Relaxed structures: RbPrSe2

Hydrostatic pressure was applied to RbPrSe2. The atoms and the lattice relaxed at each pressure.

RbPrSe2 (R-3m), at 0.5 GPa, spin-polarized, relaxed in PBEsol (VASP):
{"group": "R-3m", "cell": {"a": 4.3, "c": 23.402}, "sites": [["Pr", "3b", 0, 0, 0.5], ["Rb", "3a", 0, 0, 0], ["Se", "6c", 0, 0, 0.2336]]}

RbPrSe2 (R-3m), at 1 GPa, spin-polarized, relaxed in PBEsol (VASP):
{"group": "R-3m", "cell": {"a": 4.266, "c": 23.351}, "sites": [["Pr", "3b", 0, 0, 0.5], ["Rb", "3a", 0, 0, 0], ["Se", "6c", 0, 0, 0.234]]}

RbPrSe2 (R-3m), at 1.5 GPa, spin-polarized, relaxed in PBEsol (VASP):
{"group": "R-3m", "cell": {"a": 4.251, "c": 23.285}, "sites": [["Pr", "3b", 0, 0, 0.5], ["Rb", "3a", 0, 0, 0], ["Se", "6c", 0, 0, 0.2345]]}

RbPrSe2 (R-3m), at 2 GPa, spin-polarized, relaxed in PBEsol (VASP):
{"group": "R-3m", "cell": {"a": 4.234, "c": 23.199}, "sites": [["Pr", "3b", 0, 0, 0.5], ["Rb", "3a", 0, 0, 0], ["Se", "6c", 0, 0, 0.2348]]}
